Computed properties of IrNi2Ge4 (R-3m)

IrNi2Ge4 was built from PdNi2Ge4 (R-3m) by replacing Pd by Ir.

r2SCAN: meta-GGA DFT (VASP), gave the structure
PBEsol: plane-wave DFT (GPAW), relaxed for itself
PET-OMat-S: machine-learned potential, relaxed for itself
GAM: plane-wave DFT (VASP), relaxed for itself

Computing times, on virtual CPUs of a shared Intel Xeon server
Method | k-points | One run
r2SCAN (VASP) | 11×11×11 | not given
r2SCAN (GPAW) | 11×11×11 | 24 min on 8 CPUs
PBEsol (GPAW) | 11×11×11 | 7 min on 8 CPUs
GAM (VASP) | 11×11×11 | not given
PET-OMat-S | n/a | under 1 s on 1 CPU
One run is the wall time to compute the 7-atom cell from scratch, at fixed geometry with those k-points, plus any analysis of its bands, orbitals and charges, which differs between methods.

The properties listed below are for a state with no moment on Ni. GAM is a nonseparable gradient functional of the Minnesota family, made for molecules, including those with transition metals. The density of states is a broadened average over interpolated bands, and can be 20% or more from the value at the Fermi level itself.

Formation energy (eV/atom): r2SCAN gives −0.221, PBEsol gives −0.286, PET-OMat-S gives −0.233, GAM gives −0.105
Volume per atom (Å³): r2SCAN gives 15.12, PBEsol gives 14.99, PET-OMat-S gives 15.50, GAM gives 15.58
Bulk modulus (GPa): PET-OMat-S gives 131
Density of states at E_F (states/eV per atom): r2SCAN gives 0.32, PBEsol gives 0.34, GAM gives 0.35

It has no band gap in r2SCAN.

At 0 K, PET-OMat-S finds it unstable, with imaginary vibration in a supercell of 28 atoms (down to 32i cm⁻¹).

The crystal is trigonal (R-3m). Its primitive cell in POSCAR format:
IrNi2Ge4
1.0
-3.7738 0 0
1.8869 -3.2682 0
1.8869 1.0894 8.582
Ni Ge Ir
2 4 1
Direct
0.2008 0.1004 0.3012
0.7992 0.8996 0.6988
0.3931 0.1966 0.5897
0.6069 0.8034 0.4103
0.7656 0.3828 0.1484
0.2344 0.6172 0.8516
0 0 0